Relaxed structures: In2GaP3

Biaxial strain was applied to In2GaP3 in the (110) plane. Positive strain is tensile. Indices refer to the conventional cell of the ordered crystal (I-4m2). The atoms and the rest of the lattice relaxed, so that the only stress is the imposed one.

In2GaP3 (I-4m2), -1% biaxial strain in the (110) plane, relaxed in PBEsol (VASP):
{"group": "F222", "cell": {"a": 5.664, "b": 5.781, "c": 17.086}, "sites": [["Ga", "4b", 0, 0, 0.5], ["In", "8g", 0, 0, 0.1625], ["P", "4c", 0.25, 0.25, 0.25], ["P", "8h", 0.25, 0.25, 0.5743]]}

In2GaP3 (I-4m2), -2% biaxial strain in the (110) plane, relaxed in PBEsol (VASP):
{"group": "F222", "cell": {"a": 5.607, "b": 5.84, "c": 16.913}, "sites": [["Ga", "4b", 0, 0, 0.5], ["In", "8g", 0, 0, 0.1624], ["P", "4c", 0.25, 0.25, 0.25], ["P", "8h", 0.25, 0.25, 0.5742]]}

In2GaP3 (I-4m2), -3% biaxial strain in the (110) plane, relaxed in PBEsol (VASP):
{"group": "F222", "cell": {"a": 5.55, "b": 5.898, "c": 16.74}, "sites": [["Ga", "4b", 0, 0, 0.5], ["In", "8g", 0, 0, 0.1623], ["P", "4c", 0.25, 0.25, 0.25], ["P", "8h", 0.25, 0.25, 0.574]]}

In2GaP3 (I-4m2), -3% biaxial strain in the (110) plane, other dimensions held, relaxed in PBEsol (VASP):
{"group": "F222", "cell": {"a": 5.55, "b": 5.721, "c": 16.74}, "sites": [["Ga", "4b", 0, 0, 0.5], ["In", "8g", 0, 0, 0.1623], ["P", "4c", 0.25, 0.25, 0.25], ["P", "8h", 0.25, 0.25, 0.5739]]}
